Relaxed structures: NiSb

The crystal structure of NiSb was changed from P63/mmc to zinc blende or rocksalt. The composition was held, and the atoms and the lattice relaxed within each structure's symmetry.

NiSb (P63/mmc), relaxed in LDA (VASP):
{"group": "P6_3/mmc", "cell": {"a": 3.884, "c": 5.038}, "sites": [["Ni", "2a", 0, 0, 0], ["Sb", "2c", "1/3", "2/3", 0.25]]}

NiSb (P63/mmc), relaxed in rSCAN (VASP):
{"group": "P6_3/mmc", "cell": {"a": 3.922, "c": 5.129}, "sites": [["Ni", "2a", 0, 0, 0], ["Sb", "2c", "1/3", "2/3", 0.25]]}

NiSb (P63/mmc), relaxed in PBEsol (SIESTA):
{"group": "P6_3/mmc", "cell": {"a": 3.94, "c": 5.09}, "sites": [["Ni", "2a", 0, 0, 0], ["Sb", "2c", "1/3", "2/3", 0.25]]}

NiSb (F-43m), unstable to distortion according to a learned potential, relaxed in LDA (VASP):
{"group": "F-43m", "cell": {"a": 5.57}, "sites": [["Ni", "4a", 0, 0, 0], ["Sb", "4d", 0.25, 0.25, 0.75]]}

NiSb (F-43m), unstable to distortion according to a learned potential, relaxed in rSCAN (VASP):
{"group": "F-43m", "cell": {"a": 5.654}, "sites": [["Ni", "4a", 0, 0, 0], ["Sb", "4d", 0.25, 0.25, 0.75]]}

NiSb (F-43m), unstable to distortion according to a learned potential, relaxed in PBEsol (SIESTA):
{"group": "F-43m", "cell": {"a": 5.659}, "sites": [["Ni", "4a", 0, 0, 0], ["Sb", "4d", 0.25, 0.25, 0.75]]}

NiSb (Fm-3m), unstable to distortion according to a learned potential, relaxed in LDA (VASP):
{"group": "Fm-3m", "cell": {"a": 5.141}, "sites": [["Ni", "4a", 0, 0, 0], ["Sb", "4b", 0, 0, 0.5]]}

NiSb (Fm-3m), unstable to distortion according to a learned potential, relaxed in rSCAN (VASP):
{"group": "Fm-3m", "cell": {"a": 5.215}, "sites": [["Ni", "4a", 0, 0, 0], ["Sb", "4b", 0, 0, 0.5]]}

NiSb (Fm-3m), unstable to distortion according to a learned potential, relaxed in PBEsol (SIESTA):
{"group": "Fm-3m", "cell": {"a": 5.211}, "sites": [["Ni", "4a", 0, 0, 0], ["Sb", "4b", 0, 0, 0.5]]}
